Relaxed structures: Fe3O4

In Fe3O4, one O atom in 24 (site 2 of 3) was replaced by Be, B or Si. All runs used one cell of 42 atoms, in which the atoms and the lattice relaxed.

B substituting for O (site 2 of 3) in Fe3O4 (Amm2), 1 in 24, spin-polarized, relaxed in r2SCAN:
{"group": "Amm2", "cell": {"a": 9.878, "b": 8.366, "c": 9.783}, "sites": [["B", "2a", 0, 0, 0.7877], ["Fe", "2a", 0, 0, 0.4661], ["Fe", "2b", 0.5, 0, 0.2127], ["Fe", "4c", 0.1754, 0, 0.7027], ["Fe", "4c", 0.3259, 0, 0.9599], ["Fe", "4d", 0, 0.1584, 0.9577], ["Fe", "4e", 0.5, 0.1659, 0.7084], ["Fe", "8f", 0.1726, 0.1586, 0.2083], ["Fe", "8f", 0.3238, 0.1728, 0.4633], ["O", "2b", 0.5, 0, 0.8584], ["O", "4c", 0.1335, 0, 0.0561], ["O", "4c", 0.2589, 0, 0.3361], ["O", "4c", 0.3726, 0, 0.6061], ["O", "4d", 0, 0.1613, 0.3131], ["O", "4e", 0.5, 0.1694, 0.3605], ["O", "8f", 0.1351, 0.1658, 0.5584], ["O", "8f", 0.2528, 0.1665, 0.8285], ["O", "8f", 0.3702, 0.1659, 0.11]]}

B substituting for O (site 2 of 3) in Fe3O4 (Amm2), 1 in 24, spin-polarized, relaxed in PBEsol (doubtful):
{"group": "Amm2", "cell": {"a": 9.94, "b": 8.135, "c": 9.643}, "sites": [["B", "2a", 0, 0, 0.7906], ["Fe", "2a", 0, 0, 0.4717], ["Fe", "2b", 0.5, 0, 0.2009], ["Fe", "4c", 0.1737, 0, 0.7051], ["Fe", "4c", 0.3308, 0, 0.9613], ["Fe", "4d", 0, 0.1507, 0.9656], ["Fe", "4e", 0.5, 0.1689, 0.7033], ["Fe", "8f", 0.1653, 0.1778, 0.2097], ["Fe", "8f", 0.3283, 0.1585, 0.4574], ["O", "2b", 0.5, 0, 0.8562], ["O", "4c", 0.1315, 0, 0.064], ["O", "4c", 0.2482, 0, 0.3252], ["O", "4c", 0.3737, 0, 0.608], ["O", "4d", 0, 0.1705, 0.3229], ["O", "4e", 0.5, 0.1662, 0.3563], ["O", "8f", 0.1387, 0.1577, 0.5619], ["O", "8f", 0.2503, 0.159, 0.8303], ["O", "8f", 0.3677, 0.1683, 0.1052]]}
